Trigonal Pb3Cd2S4Se from first principles

This crystal was built from Pb3Sn2S4Se (R3m; itself made from PbS by substitution) by replacing Sn by Cd.

Method
The geometry is from PBE (VASP, 450 eV cutoff) under symmetry constraints. Values from the machine-learned potential MACE-MPA-0 follow a separate relaxation.

Computing times, on virtual CPUs of a shared server
Method | k-points | One run
PBE (VASP) | 8×8×2 | 3.9 min on 2 CPUs
MACE-MPA-0 | n/a | under 1 s on 1 CPU
One run is the wall time to compute the 10-atom cell from scratch, at fixed geometry with those k-points, plus any analysis of its bands, orbitals and charges, which differs between methods.

Spin-orbit coupling is left out of the properties listed below, though the crystal holds Pb. The formation energy's elemental references include the S8 molecule.

Properties
Band gap (eV): PBE gives 0.86
Formation energy (eV/atom): PBE gives −0.514, MACE-MPA-0 gives −0.520
Volume per atom (Å³): PBE gives 25.00, MACE-MPA-0 gives 24.96
Bulk modulus (GPa): MACE-MPA-0 gives 53
Harmonic-mean electron mass (m_e): PBE gives 0.187
Harmonic-mean hole mass (m_e): PBE gives 0.59

In PBE the gap is direct; the valence edge is mainly S p and Pb s; the conduction edge is mainly Pb p and S s. Local-orbital PBEsol in the program CP2K disagrees on the harmonic-mean hole mass, giving 0.40 m_e.

Stability
At 0 K, MACE-MPA-0 finds no imaginary vibration in a supercell of 40 atoms.

Structure
data_Pb3Cd2S4Se
_symmetry_space_group_name_H-M 'R3m'
_symmetry_Int_Tables_number 160
_cell_length_a 4.137
_cell_length_b 4.137
_cell_length_c 50.599
_cell_angle_alpha 90
_cell_angle_beta 90
_cell_angle_gamma 120
loop_
_atom_site_label
_atom_site_fract_x
_atom_site_fract_y
_atom_site_fract_z
S1 0 0 0.6997
S2 0 0 0.1037
S3 0 0 0.9044
S4 0 0 0.2957
Se1 0 0 0.4974
Cd1 0 0 0.799
Cd2 0 0 0.5996
Pb1 0 0 0.9976
Pb2 0 0 0.4011
Pb3 0 0 0.202